Relaxed structures: Mg2SiO4

A uniaxial stress strained Mg2SiO4 along [100]. Positive strain is tensile. The atoms and the rest of the lattice relaxed, so that the only stress is the imposed one.

Mg2SiO4 (Pnma), -1.6% uniaxial strain along [100], relaxed in r2SCAN (VASP):
{"group": "Pnma", "cell": {"a": 9.998, "b": 5.987, "c": 4.759}, "sites": [["Mg", "4a", 0, 0, 0], ["Mg", "4c", 0.2235, 0.25, 0.5112], ["O", "4c", 0.0554, 0.25, 0.2759], ["O", "4c", 0.091, 0.75, 0.2344], ["O", "8d", 0.1638, 0.5326, 0.724], ["Si", "4c", 0.094, 0.75, 0.5741]]}

Mg2SiO4 (Pnma), -1.6% uniaxial strain along [100], relaxed in PBEsol (VASP):
{"group": "Pnma", "cell": {"a": 10.03, "b": 6.007, "c": 4.775}, "sites": [["Mg", "4a", 0, 0, 0], ["Mg", "4c", 0.2235, 0.25, 0.5109], ["O", "4c", 0.0558, 0.25, 0.2757], ["O", "4c", 0.0912, 0.75, 0.2328], ["O", "8d", 0.1641, 0.5323, 0.7241], ["Si", "4c", 0.0939, 0.75, 0.5735]]}

Mg2SiO4 (Pnma), -0.8% uniaxial strain along [100], relaxed in r2SCAN (VASP):
{"group": "Pnma", "cell": {"a": 10.08, "b": 5.974, "c": 4.753}, "sites": [["Mg", "4a", 0, 0, 0], ["Mg", "4c", 0.2235, 0.25, 0.51], ["O", "4c", 0.0547, 0.25, 0.2769], ["O", "4c", 0.0913, 0.75, 0.2338], ["O", "8d", 0.1635, 0.5323, 0.724], ["Si", "4c", 0.0939, 0.75, 0.5739]]}

Mg2SiO4 (Pnma), -0.8% uniaxial strain along [100], relaxed in PBEsol (VASP):
{"group": "Pnma", "cell": {"a": 10.111, "b": 5.993, "c": 4.769}, "sites": [["Mg", "4a", 0, 0, 0], ["Mg", "4c", 0.2234, 0.25, 0.5097], ["O", "4c", 0.055, 0.25, 0.2767], ["O", "4c", 0.0915, 0.75, 0.2321], ["O", "8d", 0.1638, 0.532, 0.7241], ["Si", "4c", 0.0938, 0.75, 0.5733]]}

Mg2SiO4 (Pnma), +0.8% uniaxial strain along [100], relaxed in r2SCAN (VASP):
{"group": "Pnma", "cell": {"a": 10.242, "b": 5.95, "c": 4.742}, "sites": [["Mg", "4a", 0, 0, 0], ["Mg", "4c", 0.2233, 0.25, 0.5077], ["O", "4c", 0.0531, 0.25, 0.2786], ["O", "4c", 0.0917, 0.75, 0.2326], ["O", "8d", 0.1629, 0.5317, 0.7239], ["Si", "4c", 0.0938, 0.75, 0.5736]]}

Mg2SiO4 (Pnma), +0.8% uniaxial strain along [100], relaxed in PBEsol (VASP):
{"group": "Pnma", "cell": {"a": 10.274, "b": 5.968, "c": 4.757}, "sites": [["Mg", "4a", 0, 0, 0], ["Mg", "4c", 0.2233, 0.25, 0.5073], ["O", "4c", 0.0534, 0.25, 0.2787], ["O", "4c", 0.0919, 0.75, 0.2309], ["O", "8d", 0.1631, 0.5314, 0.7241], ["Si", "4c", 0.0937, 0.75, 0.5729]]}

Mg2SiO4 (Pnma), +1.6% uniaxial strain along [100], relaxed in r2SCAN (VASP):
{"group": "Pnma", "cell": {"a": 10.324, "b": 5.938, "c": 4.736}, "sites": [["Mg", "4a", 0, 0, 0], ["Mg", "4c", 0.2231, 0.25, 0.5065], ["O", "4c", 0.0523, 0.25, 0.2794], ["O", "4c", 0.0919, 0.75, 0.2321], ["O", "8d", 0.1626, 0.5314, 0.7239], ["Si", "4c", 0.0938, 0.75, 0.5734]]}

Mg2SiO4 (Pnma), +1.6% uniaxial strain along [100], relaxed in PBEsol (VASP):
{"group": "Pnma", "cell": {"a": 10.356, "b": 5.956, "c": 4.751}, "sites": [["Mg", "4a", 0, 0, 0], ["Mg", "4c", 0.2232, 0.25, 0.5061], ["O", "4c", 0.0526, 0.25, 0.2795], ["O", "4c", 0.0921, 0.75, 0.2303], ["O", "8d", 0.1628, 0.5311, 0.724], ["Si", "4c", 0.0937, 0.75, 0.5727]]}

Mg2SiO4 (Pnma), +1.6% uniaxial strain along [100], other dimensions held, relaxed in r2SCAN (VASP):
{"group": "Pnma", "cell": {"a": 10.324, "b": 5.962, "c": 4.748}, "sites": [["Mg", "4a", 0, 0, 0], ["Mg", "4c", 0.223, 0.25, 0.5068], ["O", "4c", 0.0523, 0.25, 0.279], ["O", "4c", 0.0917, 0.75, 0.2327], ["O", "8d", 0.1625, 0.532, 0.7234], ["Si", "4c", 0.0937, 0.75, 0.5736]]}

Mg2SiO4 (Pnma), +1.6% uniaxial strain along [100], other dimensions held, relaxed in PBEsol (VASP):
{"group": "Pnma", "cell": {"a": 10.356, "b": 5.98, "c": 4.763}, "sites": [["Mg", "4a", 0, 0, 0], ["Mg", "4c", 0.223, 0.25, 0.5064], ["O", "4c", 0.0527, 0.25, 0.2791], ["O", "4c", 0.092, 0.75, 0.2309], ["O", "8d", 0.1627, 0.5316, 0.7235], ["Si", "4c", 0.0936, 0.75, 0.5728]]}
